Relaxed structures: Cu2CdSiS4

In Cu2CdSiS4, one Si atom in 4 was replaced by V or Fe. All runs used one cell of 32 atoms, in which the atoms and the lattice relaxed.

V substituting for Si in Cu2CdSiS4 (Pmn21), 1 in 4, spin-polarized, relaxed in r2SCAN:
32
Lattice="0 6.4557 6.2509 0 -6.4704 6.2662 7.629 -0.0074 6.2586" pbc="T T T"
Cd 0 -2.295 3.125
Cu 1.953 1.095 3.15
S 2.094 -1.063 3.978
S 0 1.899 4.121
V 0 -4.425 6.312
Cu 1.869 -1.112 6.271
Cu 5.689 -1.131 6.291
Si 0 2.078 6.26
Cd 3.829 2.223 6.276
S 0 4.153 6.822
S 0 -2.258 6.899
S 5.842 0.986 7.144
S 1.701 1.051 7.064
S 1.787 -5.477 7.152
S 3.78 -1.908 7.298
Cu 1.916 1.121 9.338
Cd 0 -2.203 9.419
Si 3.813 -2.073 9.441
Cu 5.676 1.087 9.408
Si 3.816 4.39 9.434
S 3.826 -4.15 9.997
S 3.803 2.313 9.989
S 5.535 -1.07 10.236
S 5.503 5.439 10.245
S 2.126 -1.024 10.253
S 0 1.831 10.332
Cu 1.94 -1.138 12.55
Cu 5.76 -1.12 12.53
Cd 3.8 2.215 12.535
S 5.928 1.043 13.322
S 3.849 -1.915 13.557
Cu 5.713 1.113 15.597

V substituting for Si in Cu2CdSiS4 (Pmn21), 1 in 4, spin-polarized, relaxed in PBEsol:
32
Lattice="0 6.3961 6.2005 0 -6.4114 6.2163 7.5568 -0.0077 6.2084" pbc="T T T"
Cd 0 -2.289 3.094
Cu 1.934 1.084 3.13
S 2.055 -1.042 3.953
S 0 1.876 4.066
Cu 1.853 -1.101 6.216
Cu 5.637 -1.122 6.237
Si 0 2.065 6.211
Cd 3.796 2.207 6.225
V 0 -4.387 6.267
S 0 -2.236 6.836
S 0 4.145 6.77
S 1.699 1.028 7.018
S 1.767 -5.43 7.102
S 5.79 0.974 7.094
S 3.744 -1.881 7.218
Cd 0 -2.186 9.335
Cu 1.899 1.11 9.264
Cu 5.623 1.076 9.339
Si 3.776 -2.057 9.367
Si 3.781 4.347 9.359
S 3.79 -4.14 9.92
S 3.767 2.264 9.912
S 2.088 -0.998 10.179
S 5.502 -1.05 10.162
S 5.469 5.405 10.171
S 0 1.804 10.257
Cu 1.919 -1.129 12.445
Cu 5.704 -1.108 12.424
Cd 3.761 2.199 12.434
S 5.857 1.02 13.227
S 3.813 -1.888 13.426
Cu 5.658 1.103 15.473

Fe substituting for Si in Cu2CdSiS4 (Pmn21), 1 in 4, spin-polarized, relaxed in r2SCAN:
32
Lattice="0 6.465 6.2594 0 -6.4682 6.2627 7.6111 -0.0016 6.2611" pbc="T T T"
Cd 0 -2.283 3.121
Cu 1.947 1.106 3.143
S 2.094 -1.053 3.988
S 0 1.9 4.121
Fe 0 -4.413 6.289
Cu 1.863 -1.104 6.29
Cu 5.673 -1.119 6.298
Si 0 2.084 6.263
Cd 3.866 2.21 6.293
S 0 4.161 6.82
S 0 -2.238 6.877
S 1.71 1.064 7.064
S 1.763 -5.499 7.166
S 5.849 0.968 7.165
S 3.774 -1.915 7.297
Cu 1.899 1.137 9.348
Cd 0 -2.206 9.38
Si 3.803 -2.065 9.447
Cu 5.664 1.104 9.404
Si 3.808 4.402 9.446
S 3.82 -4.143 10.007
S 3.791 2.324 10.006
S 5.517 -1.054 10.249
S 2.112 -1.018 10.252
S 0 1.867 10.315
S 5.499 5.449 10.25
Cu 1.938 -1.12 12.559
Cu 5.748 -1.105 12.551
Cd 3.745 2.209 12.554
S 5.901 1.062 13.326
S 3.837 -1.916 13.558
Cu 5.712 1.136 15.609

Fe substituting for Si in Cu2CdSiS4 (Pmn21), 1 in 4, spin-polarized, relaxed in PBEsol:
32
Lattice="0 6.3984 6.2067 0 -6.406 6.2146 7.5282 -0.0038 6.2106" pbc="T T T"
Cd 0 -2.279 3.088
Cu 1.928 1.09 3.116
S 2.05 -1.032 3.965
S 0 1.877 4.064
Fe 0 -4.373 6.243
Cu 1.836 -1.096 6.232
Cu 5.613 -1.105 6.243
Si 0 2.069 6.21
Cd 3.831 2.189 6.243
S 0 -2.24 6.81
S 0 4.149 6.768
S 1.705 1.036 7.019
S 1.721 -5.443 7.114
S 5.807 0.959 7.11
S 3.729 -1.888 7.219
Cd 0 -2.19 9.294
Cu 1.873 1.125 9.274
Cu 5.6 1.086 9.327
Si 3.76 -2.049 9.374
Si 3.769 4.353 9.37
S 3.781 -4.133 9.933
S 3.747 2.269 9.929
S 2.068 -0.991 10.18
S 5.478 -1.036 10.175
S 5.46 5.411 10.176
S 0 1.838 10.258
Cu 5.692 -1.1 12.443
Cu 1.916 -1.109 12.453
Cd 3.698 2.185 12.454
S 5.823 1.032 13.23
S 3.799 -1.892 13.429
Cu 5.655 1.121 15.485
